Computed properties of HfZn2Ga2 (Cmcm)

The starting structure is a calculated one from the Alexandria database (agm005929436).

Method
Our DFT code relaxed the cell in r2SCAN, with our DFT code's soft PAW datasets, plane waves to 500 eV, Gaussian smearing of 0.1 eV. A copy was also relaxed with PBEsol (our DFT code) and the machine-learned potential PET-OMat-S.

Computing times, on virtual CPUs of a shared AMD EPYC server
Method | k-points | One run
r2SCAN (our DFT code) | 8×8×8 | 2.2 min on 1 CPU
r2SCAN (GPAW) | 8×8×8 | not given
r2SCAN (VASP) | 8×8×8 | not given
PBEsol (our DFT code) | 8×8×8 | 76 s on 1 CPU
r2SCAN+rVV10+SOC (our DFT code) | 8×8×8 | 75 s on 6 CPUs
HSE06 (our DFT code) | 8×8×8 | 54 s on 16 CPUs
PET-OMat-S | n/a | under 1 s on 1 CPU
One run is the wall time to compute the 10-atom cell from scratch, at fixed geometry with those k-points, plus any analysis of its bands, orbitals and charges, which differs between methods.

The density of states is a broadened average over interpolated bands, and can be 20% or more from the value at the Fermi level itself.

Structure
The crystal is orthorhombic (Cmcm). Its primitive cell in extended XYZ format, in Å:
10
Lattice="0 0 -3.8701 -3.89 0 0 -1.945 10.6499 0" pbc="T T T"
Zn -1.945 0.956 -2.903
Zn -3.89 9.694 -0.968
Zn -1.945 9.78 -2.903
Zn -3.89 0.87 -0.968
Ga -3.89 7.757 -2.903
Ga -1.945 2.893 -0.968
Ga -1.945 5.309 -2.903
Ga -3.89 5.341 -0.968
Hf -3.89 3.091 -2.903
Hf -1.945 7.559 -0.968

Stability
At 0 K, PBEsol finds no imaginary vibration at the zone centre.

Properties
Property | r2SCAN | PBEsol | PET-OMat-S
Formation energy (eV/atom) | −0.297 | −0.310 | −0.268
Volume per atom (Å³) | 16.03 | 15.77 | 16.58
Bulk modulus (GPa) | n/a | 111 | 91
Density of states at E_F (states/eV per atom) | 0.30 | 0.32 | n/a
Shear modulus (GPa) | n/a | 71 | 53
Debye temperature from elasticity (K) | n/a | 360 | 316
Highest phonon at Γ (cm⁻¹) | n/a | 225 | 209

It has no band gap in r2SCAN. It has none in HSE06 either.